CuFeV2O7 (C2)

The starting structure is that of Mn2V2O7 (C2/m), with Mn replaced by equal parts of Cu and Fe in one ordered arrangement.

How was it computed?
We optimised the atoms and lattice with plane-wave PBEsol in VASP, keeping the symmetry. For comparison we relaxed it with the machine-learned potential SevenNet-l3i5.

Computing times, on virtual CPUs of a shared server
Method | k-points | One run
PBEsol (VASP) | 7×7×7 | 3.3 min on 16 CPUs
SevenNet-l3i5 | n/a | under 1 s on 1 CPU
One run is the wall time to compute the 11-atom cell from scratch, at fixed geometry with those k-points, plus any analysis of its bands, orbitals and charges, which differs between methods.

The density of states is a broadened average over interpolated bands, and can be 20% or more from the value at the Fermi level itself. PBEsol often misses the gap of magnetic compounds like this one. The spins were started parallel, and another order may lie lower.

Where are the atoms?
The crystal is monoclinic (C2). Its primitive cell in POSCAR format:
CuFeV2O7
1.0
0.7886 -3.0783 -4.1627
0.7886 -3.0783 4.1627
-5.0196 -0.0003 0
O V Fe Cu
7 2 1 1
Direct
0.4428 0.5572 0.5
0.1026 0.4246 0.8399
0.5754 0.8974 0.1601
0.4996 0.1525 0.7543
0.8475 0.5004 0.2457
0.0839 0.0603 0.2788
0.9397 0.9161 0.7212
0.7298 0.7431 0.3963
0.2569 0.2702 0.6037
0.829 0.171 0
0.1927 0.8073 0

What does the calculation predict?
Property | PBEsol | SevenNet-l3i5
Formation energy (eV/atom) | −1.857 | n/a
Spin moment per atom (μB) | 0.44 | n/a
Volume per atom (Å³) | 11.69 | 12.33
Density of states within 0.4 eV of E_F (states/eV per atom) | 0.47 | n/a

It has no band gap in PBEsol, and the states at the Fermi level are mainly Fe d and Cu d.

What is known of its stability?
At 0 K, SevenNet-l3i5 finds it unstable, with imaginary vibration at the zone centre (down to 37i cm⁻¹).